Crystal record: Na4GaBr5 (C2/m)

This crystal was built from Na4GaI5 (C2/m) by replacing I by Br.

Method
VASP relaxed the cell in HSE06, with PBE PAW potentials (Na_pv, Ga_d, Br), a 450 eV cutoff, Gaussian smearing of 0.02 eV, 25% exact exchange screened at 0.2 1/Å, and energies, forces and stresses corrected to twice the k-points along each axis by r2SCAN's change. That geometry also served for G0W0@r2SCAN (VASP). A copy was also relaxed with r2SCAN (VASP).

Computing times, on virtual CPUs of a shared Intel Xeon server
Method | k-points | One run
HSE06 (VASP) | 3×3×3 | 4.5 min on 8 CPUs
r2SCAN (VASP) | 6×6×6 | 3.8 min on 4 CPUs
OFR2 (VASP) | 6×6×6 | 4.2 min on 2 CPUs
B3PW91 (VASP) | 3×3×3 | 1.7 min on 16 CPUs
G0W0@r2SCAN (VASP) | 4×4×4 | 31 min on 16 CPUs
One run is the wall time to compute the 10-atom cell from scratch, at fixed geometry with those k-points, plus any analysis of its bands, orbitals and charges, which differs between methods. Semilocal runs correct the energies, forces and stresses of HSE06 (VASP) for a coarse k-mesh, and a single run's time leaves them out.

The G0W0@r2SCAN gap is rough, as its basis and k-mesh aren't fully converged. The formation energy's elemental references include the Br2 molecule. The HSE06 k-mesh is coarse, which can put its gap about 0.1 eV off.

Structure
The crystal is monoclinic, C2/m (No. 12), with a = 14.266 Å, b = 4.279 Å, c = 10.547 Å, β = 119.6°. Its sites are Na 4i (0.2022, 0, 0.7960), 4i (0.5970, 0, 0.3992); Ga 2a (0, 0, 0); Br 2c (0, 0, 1/2), 4i (0.2033, 0, 0.3085), 4i (0.3939, 0, 0.1066). Na has 6 Br at 2.98 to 3.06 Å; Ga has 6 Br at 3.11 to 3.13 Å.

Stability
At 0 K, the machine-learned potential PET-OMat-S finds no imaginary vibration in a supercell of 80 atoms.

Properties
Method | Band gap (eV) | Formation energy (eV/atom) | Volume per atom (Å³) | Harmonic-mean hole mass (m_e)
HSE06 | 4.31 | −1.513 | 27.99 | n/a
G0W0@r2SCAN | 5.31 | n/a | n/a | n/a
r2SCAN | 3.85 | −1.636 | 27.16 | 1.54

In HSE06 the gap is indirect.